Relaxed structures: LaYAl2O6

A uniaxial stress strained LaYAl2O6 along [0001]. Positive strain is tensile. The atoms and the rest of the lattice relaxed, so that the only stress is the imposed one.

LaYAl2O6 (R32), -1% uniaxial strain along [0001], relaxed in PBE (Quantum ESPRESSO):
{"group": "R32", "cell": {"a": 5.38, "c": 12.888}, "sites": [["Al", "6c", 0, 0, 0.2497], ["La", "3b", 0, 0, 0.5], ["O", "9d", 0, 0.4263, 0], ["O", "9e", 0, 0.5519, 0.5], ["Y", "3a", 0, 0, 0]]}

LaYAl2O6 (R32), -0.5% uniaxial strain along [0001], relaxed in PBE (Quantum ESPRESSO):
{"group": "R32", "cell": {"a": 5.375, "c": 12.953}, "sites": [["Al", "6c", 0, 0, 0.2497], ["La", "3b", 0, 0, 0.5], ["O", "9d", 0, 0.4264, 0], ["O", "9e", 0, 0.5516, 0.5], ["Y", "3a", 0, 0, 0]]}

LaYAl2O6 (R32), +0.5% uniaxial strain along [0001], relaxed in PBE (Quantum ESPRESSO):
{"group": "R32", "cell": {"a": 5.366, "c": 13.083}, "sites": [["Al", "6c", 0, 0, 0.2497], ["La", "3b", 0, 0, 0.5], ["O", "9d", 0, 0.4265, 0], ["O", "9e", 0, 0.551, 0.5], ["Y", "3a", 0, 0, 0]]}

LaYAl2O6 (R32), +1% uniaxial strain along [0001], relaxed in PBE (Quantum ESPRESSO):
{"group": "R32", "cell": {"a": 5.361, "c": 13.148}, "sites": [["Al", "6c", 0, 0, 0.2497], ["La", "3b", 0, 0, 0.5], ["O", "9d", 0, 0.4265, 0], ["O", "9e", 0, 0.5507, 0.5], ["Y", "3a", 0, 0, 0]]}

LaYAl2O6 (R32), +1% uniaxial strain along [0001], other dimensions held, relaxed in PBE (Quantum ESPRESSO):
{"group": "R32", "cell": {"a": 5.37, "c": 13.148}, "sites": [["Al", "6c", 0, 0, 0.2497], ["La", "3b", 0, 0, 0.5], ["O", "9d", 0, 0.4261, 0], ["O", "9e", 0, 0.5512, 0.5], ["Y", "3a", 0, 0, 0]]}
